Relaxed structures: TlTaS3

Films of TlTaS3 with (010) faces were cut to different thicknesses. Each has the bulk's composition, and bare surfaces. The in-plane lattice was held at the bulk's, and all atoms relaxed.

TlTaS3 (Pnma), relaxed in PBE (GPAW):
{"group": "Pnma", "cell": {"a": 9.426, "b": 3.533, "c": 14.678}, "sites": [["S", "4c", 0.0231, 0.25, 0.4039], ["S", "4c", 0.1935, 0.25, 0.0015], ["S", "4c", 0.2473, 0.25, 0.7127], ["Ta", "4c", 0.1587, 0.25, 0.5694], ["Tl", "4c", 0.0121, 0.75, 0.8268]]}

The (010) surface of TlTaS3 (Pnma), 3.5 Å film, relaxed in PBE (GPAW):
20
Lattice="14.7079 0 0 0 9.4115 0 0 0 14.7655" pbc="T T F"
S 7.333 3.162 6.001
S 0.021 7.868 6.001
S 13.689 4.132 6.073
S 8.373 8.838 6.073
S 2.518 2.597 6.421
S 4.836 7.303 6.421
Tl 12.393 0.074 7.092
Tl 9.669 4.78 7.092
Ta 8.028 1.452 7.269
Ta 14.034 6.158 7.269
Ta 0.674 3.253 7.497
Ta 6.68 7.959 7.497
Tl 5.039 4.632 7.674
Tl 2.315 9.338 7.674
S 9.872 2.108 8.345
S 12.19 6.814 8.345
S 6.335 0.574 8.692
S 1.019 5.279 8.692
S 14.687 1.544 8.765
S 7.375 6.249 8.765

The (010) surface of TlTaS3 (Pnma), 5.3 Å film, relaxed in PBE (GPAW):
30
Lattice="14.7079 0 0 0 9.4115 0 0 0 16.5311" pbc="T T F"
S 0.599 2.353 4.917
S 6.755 7.059 4.917
Tl 9.102 4.272 5.79
Tl 12.96 8.978 5.79
S 9.095 0.168 6.396
S 12.967 4.874 6.396
S 6.768 2.752 6.486
S 0.586 7.458 6.486
Ta 14.624 3.402 6.719
Ta 7.438 8.107 6.719
S 13.932 1.726 8.266
Ta 7.926 1.807 8.266
S 9.908 2.947 8.266
S 1.433 4.494 8.266
Tl 5.331 4.471 8.266
S 8.129 6.432 8.266
Ta 14.136 6.513 8.266
S 12.154 7.653 8.266
Tl 2.023 9.176 8.266
S 5.921 9.2 8.266
Ta 14.624 3.402 9.812
Ta 7.438 8.107 9.812
S 6.768 2.752 10.045
S 0.586 7.458 10.045
S 9.095 0.168 10.135
S 12.967 4.874 10.135
Tl 9.102 4.272 10.741
Tl 12.96 8.978 10.741
S 0.599 2.353 11.614
S 6.755 7.059 11.614

The (010) surface of TlTaS3 (Pnma), 7.1 Å film, relaxed in PBE (GPAW):
40
Lattice="14.7079 0 0 0 9.4115 0 0 0 18.2966" pbc="T T F"
S 2.486 2.708 5.8
S 4.868 7.414 5.8
Tl 10.377 4.16 6.038
Tl 11.685 8.866 6.038
S 13.712 4.367 6.107
S 8.35 9.072 6.107
S 7.55 3.17 6.346
S 14.512 7.875 6.346
Ta 0.851 3.444 7.141
Ta 6.503 8.15 7.141
Tl 4.756 4.631 7.266
Tl 2.598 9.337 7.266
Ta 8.262 1.559 7.733
S 10.53 1.833 7.735
Ta 13.8 6.265 7.733
S 11.531 6.539 7.735
S 5.821 0.45 8.48
S 1.533 5.156 8.48
S 0.278 1.727 8.576
S 7.076 6.433 8.576
S 7.632 2.979 9.721
S 14.43 7.685 9.721
S 13.175 4.256 9.816
S 8.887 8.962 9.816
S 3.176 2.872 10.562
Ta 0.908 3.147 10.564
S 4.178 7.578 10.562
Ta 6.446 7.853 10.564
Tl 12.11 0.075 11.031
Tl 9.952 4.781 11.031
Ta 8.205 1.262 11.156
Ta 13.857 5.967 11.156
S 0.196 1.536 11.95
S 7.158 6.242 11.95
S 6.358 0.339 12.19
S 0.996 5.045 12.19
Tl 3.023 0.546 12.258
Tl 4.331 5.252 12.258
S 9.84 1.997 12.496
S 12.222 6.703 12.496
